Relaxed structures: Mg3Cd2ZnS6

In Mg3Cd2ZnS6, every S atom was replaced by Se or Te. Each began in the structure of Mg3Cd2ZnS6, and the atoms and the lattice relaxed within its symmetry.

Mg3Cd2ZnS6 (P3m1), relaxed in r2SCAN+D3(BJ)-ATM:
{"group": "P3m1", "cell": {"a": 4.011, "c": 19.612}, "sites": [["Cd", "1a", 0, 0, 0.5042], ["Cd", "1c", "2/3", "1/3", 0.3267], ["Mg", "1a", 0, 0, 0.8369], ["Mg", "1c", "2/3", "1/3", 0.0011], ["Mg", "1c", "2/3", "1/3", 0.6726], ["S", "1a", 0, 0, 0.279], ["S", "1a", 0, 0, 0.6333], ["S", "1a", 0, 0, 0.9613], ["S", "1c", "2/3", "1/3", 0.126], ["S", "1c", "2/3", "1/3", 0.4557], ["S", "1c", "2/3", "1/3", 0.7971], ["Zn", "1a", 0, 0, 0.1602]]}

Mg3Cd2ZnSe6 (P3m1), relaxed in r2SCAN+D3(BJ)-ATM:
{"group": "P3m1", "cell": {"a": 4.199, "c": 20.593}, "sites": [["Cd", "1a", 0, 0, 0.5034], ["Cd", "1c", "2/3", "1/3", 0.3275], ["Mg", "1a", 0, 0, 0.8367], ["Mg", "1c", "2/3", "1/3", 0.0016], ["Mg", "1c", "2/3", "1/3", 0.6715], ["Se", "1a", 0, 0, 0.2804], ["Se", "1a", 0, 0, 0.6317], ["Se", "1a", 0, 0, 0.9612], ["Se", "1c", "2/3", "1/3", 0.1267], ["Se", "1c", "2/3", "1/3", 0.4557], ["Se", "1c", "2/3", "1/3", 0.7961], ["Zn", "1a", 0, 0, 0.1614]]}

Mg3Cd2ZnTe6 (P3m1), relaxed in r2SCAN+D3(BJ)-ATM:
{"group": "P3m1", "cell": {"a": 4.522, "c": 22.315}, "sites": [["Cd", "1a", 0, 0, 0.5009], ["Cd", "1c", "2/3", "1/3", 0.3287], ["Mg", "1a", 0, 0, 0.8366], ["Mg", "1c", "2/3", "1/3", 0.0038], ["Mg", "1c", "2/3", "1/3", 0.6692], ["Te", "1a", 0, 0, 0.2832], ["Te", "1a", 0, 0, 0.6274], ["Te", "1a", 0, 0, 0.9614], ["Te", "1c", "2/3", "1/3", 0.1292], ["Te", "1c", "2/3", "1/3", 0.4551], ["Te", "1c", "2/3", "1/3", 0.7941], ["Zn", "1a", 0, 0, 0.1645]]}

Mg3Cd2ZnSe6 (P3m1), held on the lattice of Mg3Cd2ZnS6, relaxed in r2SCAN:
{"group": "P3m1", "cell": {"a": 4.028, "c": 19.685}, "sites": [["Cd", "1a", 0, 0, 0.5057], ["Cd", "1c", "2/3", "1/3", 0.3276], ["Mg", "1a", 0, 0, 0.8367], ["Mg", "1c", "2/3", "1/3", 0.0004], ["Mg", "1c", "2/3", "1/3", 0.6728], ["Se", "1a", 0, 0, 0.2784], ["Se", "1a", 0, 0, 0.6343], ["Se", "1a", 0, 0, 0.9611], ["Se", "1c", "2/3", "1/3", 0.1255], ["Se", "1c", "2/3", "1/3", 0.456], ["Se", "1c", "2/3", "1/3", 0.7973], ["Zn", "1a", 0, 0, 0.1582]]}

Mg3Cd2ZnSe6 (P3m1), held on the lattice of Mg3Cd2ZnS6, relaxed in r2SCAN+D3(BJ)-ATM:
{"group": "P3m1", "cell": {"a": 4.011, "c": 19.612}, "sites": [["Cd", "1a", 0, 0, 0.5059], ["Cd", "1c", "2/3", "1/3", 0.3277], ["Mg", "1a", 0, 0, 0.8367], ["Mg", "1c", "2/3", "1/3", 0.0003], ["Mg", "1c", "2/3", "1/3", 0.673], ["Se", "1a", 0, 0, 0.2781], ["Se", "1a", 0, 0, 0.6345], ["Se", "1a", 0, 0, 0.9611], ["Se", "1c", "2/3", "1/3", 0.1254], ["Se", "1c", "2/3", "1/3", 0.4559], ["Se", "1c", "2/3", "1/3", 0.7974], ["Zn", "1a", 0, 0, 0.1579]]}
